Relaxed structures: MgNb2Ir2

In MgNb2Ir2, one Nb atom in 12 was replaced by Hf, Ta or W. All runs used one cell of 30 atoms, in which the atoms and the lattice relaxed.

MgNb2Ir2 (P4/mbm), relaxed in PBEsol:
{"group": "P4/mbm", "cell": {"a": 7.641, "c": 2.916}, "sites": [["Ir", "4g", 0.1305, 0.3695, 0], ["Mg", "2a", 0, 0, 0], ["Nb", "4h", 0.1636, 0.6636, 0.5]]}

MgNb2Ir2 (P4/mbm), relaxed in r2SCAN+SOC:
{"group": "P4/mbm", "cell": {"a": 7.646, "c": 2.959}, "sites": [["Ir", "4g", 0.1306, 0.3694, 0], ["Mg", "2a", 0, 0, 0], ["Nb", "4h", 0.164, 0.664, 0.5]]}

MgNb2Ir2 (P4/mbm), relaxed in HSE06:
{"group": "P4/mbm", "cell": {"a": 7.606, "c": 2.954}, "sites": [["Ir", "4g", 0.1304, 0.3696, 0], ["Mg", "2a", 0, 0, 0], ["Nb", "4h", 0.1639, 0.6639, 0.5]]}

MgNb2Ir2 (P4/mbm), relaxed in HISS:
{"group": "P4/mbm", "cell": {"a": 7.555, "c": 2.973}, "sites": [["Ir", "4g", 0.1306, 0.3694, 0], ["Mg", "2a", 0, 0, 0], ["Nb", "4h", 0.1648, 0.6648, 0.5]]}

Hf substituting for Nb in MgNb2Ir2 (P4/mbm), 1 in 12, relaxed in r2SCAN:
{"group": "Amm2", "cell": {"a": 9.003, "b": 10.773, "c": 10.75}, "sites": [["Hf", "2a", 0, 0, 0.6637], ["Ir", "2b", 0.5, 0, 0.1317], ["Ir", "2b", 0.5, 0, 0.8684], ["Ir", "4c", 0.1651, 0, 0.1318], ["Ir", "4c", 0.1702, 0, 0.8702], ["Ir", "4e", 0.5, 0.1312, 0.4999], ["Ir", "8f", 0.1696, 0.1326, 0.4981], ["Mg", "4e", 0.5, 0.2498, 0.7508], ["Mg", "8f", 0.1675, 0.249, 0.2497], ["Nb", "2a", 0, 0, 0.3374], ["Nb", "4c", 0.3335, 0, 0.3347], ["Nb", "4c", 0.3339, 0, 0.665], ["Nb", "4d", 0, 0.1649, 0.998], ["Nb", "8f", 0.3337, 0.1643, 0.0017]]}

Hf substituting for Nb in MgNb2Ir2 (P4/mbm), 1 in 12, relaxed in PBEsol:
{"group": "Amm2", "cell": {"a": 8.824, "b": 10.809, "c": 10.768}, "sites": [["Hf", "2a", 0, 0, 0.6633], ["Ir", "2b", 0.5, 0, 0.1311], ["Ir", "2b", 0.5, 0, 0.8693], ["Ir", "4c", 0.1653, 0, 0.1311], ["Ir", "4c", 0.1701, 0, 0.8704], ["Ir", "4e", 0.5, 0.1306, 0.4997], ["Ir", "8f", 0.1693, 0.1321, 0.4982], ["Mg", "4e", 0.5, 0.2498, 0.7507], ["Mg", "8f", 0.1676, 0.2489, 0.2498], ["Nb", "2a", 0, 0, 0.3382], ["Nb", "4c", 0.3335, 0, 0.3357], ["Nb", "4c", 0.3347, 0, 0.6641], ["Nb", "4d", 0, 0.1639, 0.9983], ["Nb", "8f", 0.3338, 0.1635, 0.0015]]}

Hf substituting for Nb in MgNb2Ir2 (P4/mbm), 1 in 12, relaxed in HSE06:
{"group": "Amm2", "cell": {"a": 8.988, "b": 10.713, "c": 10.709}, "sites": [["Hf", "2a", 0, 0, 0.6643], ["Ir", "2b", 0.5, 0, 0.1311], ["Ir", "2b", 0.5, 0, 0.869], ["Ir", "4c", 0.1653, 0, 0.1315], ["Ir", "4c", 0.1706, 0, 0.8712], ["Ir", "4e", 0.5, 0.1307, 0.5], ["Ir", "8f", 0.1696, 0.1322, 0.4977], ["Mg", "4e", 0.5, 0.2497, 0.7508], ["Mg", "8f", 0.1678, 0.2489, 0.2496], ["Nb", "2a", 0, 0, 0.337], ["Nb", "4c", 0.3335, 0, 0.3344], ["Nb", "4c", 0.3338, 0, 0.6652], ["Nb", "4d", 0, 0.1652, 0.998], ["Nb", "8f", 0.3336, 0.1647, 0.0018]]}

Hf substituting for Nb in MgNb2Ir2 (P4/mbm), 1 in 12, relaxed in HISS:
{"group": "Amm2", "cell": {"a": 8.989, "b": 10.678, "c": 10.682}, "sites": [["Hf", "2a", 0, 0, 0.6643], ["Ir", "2b", 0.5, 0, 0.1311], ["Ir", "2b", 0.5, 0, 0.869], ["Ir", "4c", 0.1658, 0, 0.1317], ["Ir", "4c", 0.1707, 0, 0.8714], ["Ir", "4e", 0.5, 0.1308, 0.4999], ["Ir", "8f", 0.1694, 0.1323, 0.4976], ["Mg", "4e", 0.5, 0.2496, 0.7508], ["Mg", "8f", 0.1677, 0.2491, 0.2496], ["Nb", "2a", 0, 0, 0.3369], ["Nb", "4c", 0.3334, 0, 0.3348], ["Nb", "4c", 0.3335, 0, 0.6648], ["Nb", "4d", 0, 0.1647, 0.9982], ["Nb", "8f", 0.3336, 0.1645, 0.0018]]}

Ta substituting for Nb in MgNb2Ir2 (P4/mbm), 1 in 12, relaxed in r2SCAN:
{"group": "Amm2", "cell": {"a": 8.868, "b": 10.836, "c": 10.803}, "sites": [["Ir", "2b", 0.5, 0, 0.1307], ["Ir", "2b", 0.5, 0, 0.869], ["Ir", "4c", 0.1656, 0, 0.8682], ["Ir", "4c", 0.1667, 0, 0.1307], ["Ir", "4e", 0.5, 0.1308, 0.5001], ["Ir", "8f", 0.1663, 0.1308, 0.5007], ["Mg", "4e", 0.5, 0.2497, 0.25], ["Mg", "8f", 0.167, 0.25, 0.75], ["Nb", "2a", 0, 0, 0.3363], ["Nb", "4c", 0.3333, 0, 0.3364], ["Nb", "4c", 0.3337, 0, 0.6643], ["Nb", "4d", 0, 0.1634, 0.0001], ["Nb", "8f", 0.3335, 0.1637, 0.9999], ["Ta", "2a", 0, 0, 0.6621]]}

Ta substituting for Nb in MgNb2Ir2 (P4/mbm), 1 in 12, relaxed in PBEsol:
{"group": "Amm2", "cell": {"a": 8.749, "b": 10.821, "c": 10.794}, "sites": [["Ir", "2b", 0.5, 0, 0.1304], ["Ir", "2b", 0.5, 0, 0.8696], ["Ir", "4c", 0.1659, 0, 0.8688], ["Ir", "4c", 0.1667, 0, 0.1303], ["Ir", "4e", 0.5, 0.1306, 0.4999], ["Ir", "8f", 0.1665, 0.1305, 0.5005], ["Mg", "4e", 0.5, 0.2498, 0.25], ["Mg", "8f", 0.1669, 0.25, 0.25], ["Nb", "2a", 0, 0, 0.3364], ["Nb", "4c", 0.3333, 0, 0.3365], ["Nb", "4c", 0.334, 0, 0.664], ["Nb", "4d", 0, 0.1634, 0.0001], ["Nb", "8f", 0.3334, 0.1636, 0], ["Ta", "2a", 0, 0, 0.6623]]}

Ta substituting for Nb in MgNb2Ir2 (P4/mbm), 1 in 12, relaxed in HSE06:
{"group": "Amm2", "cell": {"a": 8.861, "b": 10.781, "c": 10.736}, "sites": [["Ir", "2b", 0.5, 0, 0.1304], ["Ir", "2b", 0.5, 0, 0.8692], ["Ir", "4c", 0.1658, 0, 0.8687], ["Ir", "4c", 0.1666, 0, 0.1304], ["Ir", "4e", 0.5, 0.1302, 0.5003], ["Ir", "8f", 0.1665, 0.1303, 0.5005], ["Mg", "4e", 0.5, 0.2497, 0.2501], ["Mg", "8f", 0.1672, 0.2498, 0.25], ["Nb", "2a", 0, 0, 0.3361], ["Nb", "4c", 0.3335, 0, 0.336], ["Nb", "4c", 0.3336, 0, 0.6646], ["Nb", "4d", 0, 0.1635, 0], ["Nb", "8f", 0.3335, 0.164, 0], ["Ta", "2a", 0, 0, 0.6623]]}

Ta substituting for Nb in MgNb2Ir2 (P4/mbm), 1 in 12, relaxed in HISS:
{"group": "Amm2", "cell": {"a": 8.91, "b": 10.704, "c": 10.684}, "sites": [["Ir", "2b", 0.5, 0, 0.1303], ["Ir", "2b", 0.5, 0, 0.8693], ["Ir", "4c", 0.1657, 0, 0.8689], ["Ir", "4c", 0.1666, 0, 0.1305], ["Ir", "4e", 0.5, 0.1304, 0.5003], ["Ir", "8f", 0.1664, 0.1305, 0.5004], ["Mg", "4e", 0.5, 0.2498, 0.2501], ["Mg", "8f", 0.1672, 0.2499, 0.25], ["Nb", "2a", 0, 0, 0.3351], ["Nb", "4c", 0.3334, 0, 0.6654], ["Nb", "4c", 0.3334, 0, 0.3351], ["Nb", "4d", 0, 0.1645, 0.0001], ["Nb", "8f", 0.3335, 0.165, 0], ["Ta", "2a", 0, 0, 0.6629]]}

W substituting for Nb in MgNb2Ir2 (P4/mbm), 1 in 12, relaxed in r2SCAN:
{"group": "Amm2", "cell": {"a": 8.787, "b": 10.836, "c": 10.857}, "sites": [["Ir", "2b", 0.5, 0, 0.1305], ["Ir", "2b", 0.5, 0, 0.8686], ["Ir", "4c", 0.1628, 0, 0.8692], ["Ir", "4c", 0.1683, 0, 0.1307], ["Ir", "4e", 0.5, 0.1305, 0.5009], ["Ir", "8f", 0.1645, 0.1297, 0.5007], ["Mg", "4e", 0.5, 0.2498, 0.7494], ["Mg", "8f", 0.1658, 0.2482, 0.75], ["Nb", "2a", 0, 0, 0.3343], ["Nb", "4c", 0.3298, 0, 0.6636], ["Nb", "4c", 0.333, 0, 0.3372], ["Nb", "4d", 0, 0.1632, 0.0021], ["Nb", "8f", 0.3331, 0.1636, 0.9987], ["W", "2a", 0, 0, 0.6627]]}

W substituting for Nb in MgNb2Ir2 (P4/mbm), 1 in 12, relaxed in PBEsol:
{"group": "Amm2", "cell": {"a": 8.705, "b": 10.805, "c": 10.816}, "sites": [["Ir", "2b", 0.5, 0, 0.13], ["Ir", "2b", 0.5, 0, 0.869], ["Ir", "4c", 0.1632, 0, 0.8693], ["Ir", "4c", 0.1682, 0, 0.1302], ["Ir", "4e", 0.5, 0.13, 0.5009], ["Ir", "8f", 0.1647, 0.1292, 0.5008], ["Mg", "4e", 0.5, 0.2499, 0.7494], ["Mg", "8f", 0.1659, 0.2485, 0.75], ["Nb", "2a", 0, 0, 0.3341], ["Nb", "4c", 0.3302, 0, 0.664], ["Nb", "4c", 0.3331, 0, 0.3368], ["Nb", "4d", 0, 0.1635, 0.0019], ["Nb", "8f", 0.3331, 0.1639, 0.9988], ["W", "2a", 0, 0, 0.6631]]}

W substituting for Nb in MgNb2Ir2 (P4/mbm), 1 in 12, relaxed in r2SCAN+SOC:
{"group": "Amm2", "cell": {"a": 8.786, "b": 10.836, "c": 10.855}, "sites": [["Ir", "2b", 0.5, 0, 0.1303], ["Ir", "2b", 0.5, 0, 0.8689], ["Ir", "4c", 0.1627, 0, 0.8691], ["Ir", "4c", 0.1682, 0, 0.1305], ["Ir", "4e", 0.5, 0.1304, 0.5007], ["Ir", "8f", 0.1646, 0.1295, 0.5008], ["Mg", "4e", 0.5, 0.2498, 0.7494], ["Mg", "8f", 0.1658, 0.2482, 0.7501], ["Nb", "2a", 0, 0, 0.3342], ["Nb", "4c", 0.3302, 0, 0.6638], ["Nb", "4c", 0.333, 0, 0.337], ["Nb", "4d", 0, 0.1634, 0.0022], ["Nb", "8f", 0.333, 0.1637, 0.9987], ["W", "2a", 0, 0, 0.6628]]}

W substituting for Nb in MgNb2Ir2 (P4/mbm), 1 in 12, relaxed in HSE06:
{"group": "Amm2", "cell": {"a": 8.742, "b": 10.791, "c": 10.829}, "sites": [["Ir", "2b", 0.5, 0, 0.1303], ["Ir", "2b", 0.5, 0, 0.8688], ["Ir", "4c", 0.1625, 0, 0.8711], ["Ir", "4c", 0.1683, 0, 0.1308], ["Ir", "4e", 0.5, 0.1301, 0.501], ["Ir", "8f", 0.1648, 0.1297, 0.4994], ["Mg", "4e", 0.5, 0.2492, 0.7493], ["Mg", "8f", 0.1656, 0.2481, 0.75], ["Nb", "2a", 0, 0, 0.3347], ["Nb", "4c", 0.3273, 0, 0.6632], ["Nb", "4c", 0.3331, 0, 0.3375], ["Nb", "4d", 0, 0.163, 0.0027], ["Nb", "8f", 0.3331, 0.1633, 0.9987], ["W", "2a", 0, 0, 0.6626]]}

W substituting for Nb in MgNb2Ir2 (P4/mbm), 1 in 12, relaxed in HISS:
{"group": "Amm2", "cell": {"a": 8.799, "b": 10.692, "c": 10.791}, "sites": [["Ir", "2b", 0.5, 0, 0.1305], ["Ir", "2b", 0.5, 0, 0.8693], ["Ir", "4c", 0.1622, 0, 0.8729], ["Ir", "4c", 0.1681, 0, 0.1316], ["Ir", "4e", 0.5, 0.1307, 0.5005], ["Ir", "8f", 0.1648, 0.131, 0.4982], ["Mg", "4e", 0.5, 0.2482, 0.7492], ["Mg", "8f", 0.1654, 0.2479, 0.7498], ["Nb", "2a", 0, 0, 0.3348], ["Nb", "4c", 0.3243, 0, 0.6634], ["Nb", "4c", 0.3334, 0, 0.3372], ["Nb", "4d", 0, 0.1635, 0.0031], ["Nb", "8f", 0.3333, 0.1637, 0.9987], ["W", "2a", 0, 0, 0.6628]]}
